Computed properties of BeHg3S2Te2 (R3m)

BeHg3S2Te2 was modelled from BeCd3S2Te2 (R3m; itself made from BeZn3S4 by substitution) by replacing Cd by Hg.

Structure relaxed by PBEsol in our DFT code. Relaxed separately: the machine-learned potential MACE-MPA-0, r2SCAN (our DFT code) and SG4 (VASP).

Computing times, on virtual CPUs of a shared AMD EPYC server
Method | k-points | One run
PBEsol (our DFT code) | 6×6×6 | 51 s on 1 CPU
SG4 (VASP) | 6×6×6 | not given
r2SCAN (our DFT code) | 6×6×6 | 73 s on 1 CPU
HISS (our DFT code) | 4×4×4 | 3.3 min on 2 CPUs
MACE-MPA-0 | n/a | under 1 s on 1 CPU
One run is the wall time to compute the 8-atom cell from scratch, at fixed geometry with those k-points, plus any analysis of its bands, orbitals and charges, which differs between methods. Semilocal runs correct the energies, forces and stresses of HISS (our DFT code) for a coarse k-mesh, and a single run's time leaves them out.

The formation energy's elemental references include the S8 molecule. SG4 is a GGA for solids, built on the semiclassical atom's expansion to fourth order.

Formation energy (eV/atom): PBEsol gives −0.226, MACE-MPA-0 gives −0.207, r2SCAN gives −0.283, SG4 gives −0.172
Volume per atom (Å³): PBEsol gives 26.56, MACE-MPA-0 gives 28.19, r2SCAN gives 27.33, SG4 gives 26.58
Bulk modulus (GPa): PBEsol gives 53, MACE-MPA-0 gives 46, r2SCAN gives 51, SG4 gives 52
Shear modulus (GPa): PBEsol gives 16, MACE-MPA-0 gives 14, r2SCAN gives 15, SG4 gives 15
Debye temperature from elasticity (K): PBEsol gives 167, MACE-MPA-0 gives 159, r2SCAN gives 160, SG4 gives 162
Highest TO phonon at Γ (cm⁻¹): PBEsol gives 577, MACE-MPA-0 gives 499, r2SCAN gives 582, SG4 gives 581

It has no band gap in PBEsol.

At 0 K, PBEsol finds no imaginary vibration at the zone centre.

The crystal is trigonal (R3m). Its primitive cell in extended XYZ format, in Å:
8
Lattice="2.1027 3.642 0 -2.1027 3.642 0 0 -2.428 13.8726" pbc="T T T"
Be 0 4.856 3.296
S 0 0 7.691
S 0 4.856 1.244
Hg 0 0 0.386
Hg 0 0 10.162
Hg 0 2.428 6.802
Te 0 4.856 11.482
Te 0 2.428 4.023

Be has 1 S at 2.05 and 3 Te at 2.53 Å.